Relaxed structures: Mg2Ir5AlB2

One point defect at a time was put into Mg2Ir5AlB2: Mg-on-Al antisite; Ir vacancy (14-fold site). The perfect cell has 40 atoms. Its lattice was held, and the atoms relaxed.

Mg2Ir5AlB2 (P4/mbm), relaxed in r2SCAN+SOC:
{"group": "P4/mbm", "cell": {"a": 9.382, "c": 2.921}, "sites": [["Al", "2a", 0, 0, 0], ["B", "4g", 0.126, 0.374, 0], ["Ir", "2c", 0, 0.5, 0.5], ["Ir", "8j", 0.0713, 0.2142, 0.5], ["Mg", "4g", 0.1766, 0.6766, 0]]}

A neutral Mg-on-Al antisite in Mg2Ir5AlB2 (P4/mbm), 40-atom cell, relaxed in r2SCAN:
{"group": "P4/m", "cell": {"a": 9.384, "c": 5.843}, "sites": [["Al", "1b", 0, 0, 0.5], ["Al", "1c", 0.5, 0.5, 0], ["Al", "1d", 0.5, 0.5, 0.5], ["B", "4j", 0.1263, 0.3722, 0], ["B", "4k", 0.1271, 0.375, 0.5], ["Ir", "4i", 0, 0.5, 0.2488], ["Ir", "8l", 0.0726, 0.2164, 0.255], ["Ir", "8l", 0.286, 0.4302, 0.2489], ["Mg", "1a", 0, 0, 0], ["Mg", "4j", 0.1743, 0.6801, 0], ["Mg", "4k", 0.1786, 0.6742, 0.5]]}

A neutral Mg-on-Al antisite in Mg2Ir5AlB2 (P4/mbm), 40-atom cell, relaxed in PBEsol:
{"group": "P4/m", "cell": {"a": 9.366, "c": 5.823}, "sites": [["Al", "1b", 0, 0, 0.5], ["Al", "1c", 0.5, 0.5, 0], ["Al", "1d", 0.5, 0.5, 0.5], ["B", "4j", 0.1262, 0.3723, 0], ["B", "4k", 0.127, 0.3752, 0.5], ["Ir", "4i", 0, 0.5, 0.2487], ["Ir", "8l", 0.0721, 0.2164, 0.2549], ["Ir", "8l", 0.286, 0.4306, 0.249], ["Mg", "1a", 0, 0, 0], ["Mg", "4j", 0.1747, 0.6798, 0], ["Mg", "4k", 0.1783, 0.6745, 0.5]]}

A neutral Mg-on-Al antisite in Mg2Ir5AlB2 (P4/mbm), 40-atom cell, relaxed in r2SCAN+SOC:
{"group": "P4/m", "cell": {"a": 9.382, "c": 5.841}, "sites": [["Al", "1b", 0, 0, 0.5], ["Al", "1c", 0.5, 0.5, 0], ["Al", "1d", 0.5, 0.5, 0.5], ["B", "4j", 0.1258, 0.3725, 0], ["B", "4k", 0.1267, 0.3753, 0.5], ["Ir", "4i", 0, 0.5, 0.2488], ["Ir", "8l", 0.0728, 0.2165, 0.2549], ["Ir", "8l", 0.286, 0.4301, 0.2489], ["Mg", "1a", 0, 0, 0], ["Mg", "4j", 0.1743, 0.6801, 0], ["Mg", "4k", 0.1783, 0.6744, 0.5]]}

A neutral Ir vacancy (14-fold site) in Mg2Ir5AlB2 (P4/mbm), 40-atom cell, relaxed in r2SCAN:
39
Lattice="0 0 5.8435 9.3836 0 0 0 9.3836 0" pbc="T T T"
Al 0.017 0.054 0.035
Al 4.705 4.691 0.004
Ir 4.645 0 1.461
Ir 7.344 0.627 1.461
Ir 5.334 2.659 1.461
Ir 2.671 3.922 1.461
Ir 0.028 4.629 1.461
Ir 6.734 5.361 1.461
Ir 4.073 6.702 1.461
Ir 8.737 7.375 1.461
Ir 1.979 8.649 1.461
Al 0.017 0.054 2.887
B 5.874 1.192 2.937
Mg 2.98 1.62 2.925
Mg 7.688 3.052 2.925
B 1.208 3.564 2.932
Al 4.705 4.691 2.917
B 8.205 5.898 2.931
Mg 1.681 6.316 2.932
Mg 6.355 7.73 2.929
B 3.501 8.201 2.931
Ir 4.699 0.005 4.383
Ir 7.412 0.694 4.383
Ir 0.653 2.066 4.383
Ir 5.34 2.683 4.383
Ir 2.703 3.989 4.383
Ir 9.37 4.684 4.383
Ir 6.708 5.374 4.383
Ir 4.031 6.704 4.383
Ir 8.742 7.392 4.383
Ir 1.989 8.739 4.383
B 5.874 1.192 5.829
Mg 2.98 1.62 5.84
Mg 7.688 3.052 5.84
B 1.208 3.564 5.834
B 8.205 5.898 5.835
Mg 1.681 6.316 5.833
Mg 6.355 7.73 5.836
B 3.501 8.201 5.834

A neutral Ir vacancy (14-fold site) in Mg2Ir5AlB2 (P4/mbm), 40-atom cell, relaxed in PBEsol:
39
Lattice="0 0 5.8232 9.3663 0 0 0 9.3663 0" pbc="T T T"
Al 0.02 0.071 0.043
Al 4.698 4.684 0.004
Ir 4.633 0.001 1.456
Ir 7.322 0.614 1.456
Ir 5.317 2.654 1.456
Ir 2.671 3.924 1.456
Ir 0.027 4.624 1.456
Ir 6.725 5.347 1.456
Ir 4.072 6.69 1.456
Ir 8.728 7.366 1.456
Ir 1.974 8.625 1.456
Al 0.02 0.071 2.869
B 5.859 1.189 2.927
Mg 2.971 1.617 2.913
Mg 7.678 3.04 2.912
B 1.203 3.552 2.915
Al 4.698 4.684 2.908
B 8.195 5.893 2.921
Mg 1.68 6.299 2.922
Mg 6.343 7.714 2.919
B 3.494 8.186 2.921
Ir 4.688 0.006 4.367
Ir 7.397 0.686 4.367
Ir 0.646 2.064 4.367
Ir 5.324 2.678 4.367
Ir 2.696 3.984 4.367
Ir 9.353 4.676 4.367
Ir 6.698 5.359 4.367
Ir 4.029 6.692 4.367
Ir 8.734 7.384 4.367
Ir 1.983 8.724 4.367
B 5.859 1.189 5.808
Mg 2.971 1.617 5.822
Mg 7.678 3.04 5.822
B 1.203 3.552 5.82
B 8.195 5.893 5.813
Mg 1.68 6.299 5.813
Mg 6.343 7.714 5.816
B 3.494 8.186 5.814

A neutral Ir vacancy (14-fold site) in Mg2Ir5AlB2 (P4/mbm), 40-atom cell, relaxed in r2SCAN+SOC:
39
Lattice="0 0 5.8411 9.3818 0 0 0 9.3818 0" pbc="T T T"
Al 0.016 0.057 0.039
Al 4.704 4.691 0.005
Ir 4.641 0.003 1.46
Ir 7.342 0.627 1.46
Ir 5.336 2.66 1.46
Ir 2.67 3.927 1.46
Ir 0.029 4.63 1.46
Ir 6.735 5.357 1.46
Ir 4.072 6.702 1.46
Ir 8.734 7.374 1.46
Ir 1.979 8.644 1.46
Al 0.016 0.057 2.882
B 5.869 1.187 2.935
Mg 2.979 1.624 2.923
Mg 7.692 3.047 2.922
B 1.204 3.556 2.928
Al 4.704 4.691 2.915
B 8.209 5.896 2.93
Mg 1.68 6.315 2.93
Mg 6.352 7.728 2.927
B 3.502 8.201 2.93
Ir 4.694 0.008 4.381
Ir 7.409 0.693 4.381
Ir 0.654 2.065 4.381
Ir 5.342 2.685 4.381
Ir 2.702 3.992 4.381
Ir 9.37 4.684 4.381
Ir 6.709 5.37 4.381
Ir 4.031 6.704 4.381
Ir 8.739 7.393 4.381
Ir 1.987 8.738 4.381
B 5.869 1.187 5.827
Mg 2.979 1.624 5.839
Mg 7.692 3.047 5.84
B 1.204 3.556 5.834
B 8.209 5.896 5.832
Mg 1.68 6.315 5.831
Mg 6.352 7.728 5.835
B 3.502 8.201 5.832
